Relaxed structures: Ni3Fe

In Ni3Fe, every Ni atom was replaced by Co or Pd. Each began in the structure of Ni3Fe, and the atoms and the lattice relaxed within its symmetry.

Ni3Fe (Pm-3m), spin-polarized, relaxed in BLYP (Quantum ESPRESSO):
{"group": "Pm-3m", "cell": {"a": 3.597}, "sites": [["Fe", "1a", 0, 0, 0], ["Ni", "3c", 0, 0.5, 0.5]]}

Ni3Fe (Pm-3m), spin-polarized, relaxed in optB88-vdW (SIESTA):
{"group": "Pm-3m", "cell": {"a": 3.54}, "sites": [["Fe", "1a", 0, 0, 0], ["Ni", "3c", 0, 0.5, 0.5]]}

Co3Fe (Pm-3m), spin-polarized, relaxed in BLYP (Quantum ESPRESSO):
{"group": "Pm-3m", "cell": {"a": 3.593}, "sites": [["Co", "3c", 0, 0.5, 0.5], ["Fe", "1a", 0, 0, 0]]}

Co3Fe (Pm-3m), spin-polarized, relaxed in optB88-vdW (SIESTA):
{"group": "Pm-3m", "cell": {"a": 3.535}, "sites": [["Co", "3c", 0, 0.5, 0.5], ["Fe", "1a", 0, 0, 0]]}

Pd3Fe (Pm-3m), spin-polarized, relaxed in BLYP (Quantum ESPRESSO):
{"group": "Pm-3m", "cell": {"a": 3.964}, "sites": [["Fe", "1a", 0, 0, 0], ["Pd", "3c", 0, 0.5, 0.5]]}

Pd3Fe (Pm-3m), spin-polarized, relaxed in r2SCAN (GPAW):
{"group": "Pm-3m", "cell": {"a": 3.871}, "sites": [["Fe", "1a", 0, 0, 0], ["Pd", "3c", 0, 0.5, 0.5]]}

Pd3Fe (Pm-3m), spin-polarized, relaxed in optB88-vdW (SIESTA):
{"group": "Pm-3m", "cell": {"a": 3.887}, "sites": [["Fe", "1a", 0, 0, 0], ["Pd", "3c", 0, 0.5, 0.5]]}

Pd3Fe (Pm-3m), held on the lattice of Ni3Fe, spin-polarized, relaxed in BLYP (Quantum ESPRESSO):
{"group": "Pm-3m", "cell": {"a": 3.598}, "sites": [["Fe", "1a", 0, 0, 0], ["Pd", "3c", 0, 0.5, 0.5]]}

Pd3Fe (Pm-3m), held on the lattice of Ni3Fe, spin-polarized, relaxed in optB88-vdW (SIESTA):
{"group": "Pm-3m", "cell": {"a": 3.54}, "sites": [["Fe", "1a", 0, 0, 0], ["Pd", "3c", 0, 0.5, 0.5]]}
